Relaxed structures: InGaAlN3

Biaxial strain was applied to InGaAlN3 in the (010) plane. Positive strain is tensile. Indices refer to the conventional cell of the ordered crystal (Cmc21). The atoms and the rest of the lattice relaxed, so that the only stress is the imposed one.

InGaAlN3 (Cmc21), +0.5% biaxial strain in the (010) plane, relaxed in PBEsol (VASP):
{"group": "Cmc2_1", "cell": {"a": 3.274, "b": 17.008, "c": 5.334}, "sites": [["Al", "4a", 0, 0.1169, 0.9965], ["Ga", "4a", 0, 0.2265, 0.5017], ["In", "4a", 0, 0.4421, 0.9974], ["N", "4a", 0, 0.1218, 0.644], ["N", "4a", 0, 0.2207, 0.1281], ["N", "4a", 0, 0.4341, 0.5924]]}

InGaAlN3 (Cmc21), +1% biaxial strain in the (010) plane, relaxed in PBEsol (VASP):
{"group": "Cmc2_1", "cell": {"a": 3.29, "b": 16.947, "c": 5.361}, "sites": [["Al", "4a", 0, 0.1168, 0.9961], ["Ga", "4a", 0, 0.2265, 0.5019], ["In", "4a", 0, 0.4419, 0.9964], ["N", "4a", 0, 0.1215, 0.6444], ["N", "4a", 0, 0.2209, 0.1286], ["N", "4a", 0, 0.4338, 0.5926]]}

InGaAlN3 (Cmc21), +1.5% biaxial strain in the (010) plane, relaxed in PBEsol (VASP):
{"group": "Cmc2_1", "cell": {"a": 3.306, "b": 16.888, "c": 5.387}, "sites": [["Al", "4a", 0, 0.1167, 0.9958], ["Ga", "4a", 0, 0.2265, 0.5022], ["In", "4a", 0, 0.4417, 0.9955], ["N", "4a", 0, 0.1211, 0.6448], ["N", "4a", 0, 0.2211, 0.129], ["N", "4a", 0, 0.4335, 0.5927]]}

InGaAlN3 (Cmc21), +1.5% biaxial strain in the (010) plane, other dimensions held, relaxed in PBEsol (VASP):
{"group": "Cmc2_1", "cell": {"a": 3.306, "b": 17.07, "c": 5.387}, "sites": [["Al", "4a", 0, 0.1169, 0.996], ["Ga", "4a", 0, 0.2263, 0.5021], ["In", "4a", 0, 0.4419, 0.9968], ["N", "4a", 0, 0.1214, 0.6442], ["N", "4a", 0, 0.2209, 0.1281], ["N", "4a", 0, 0.4338, 0.5927]]}
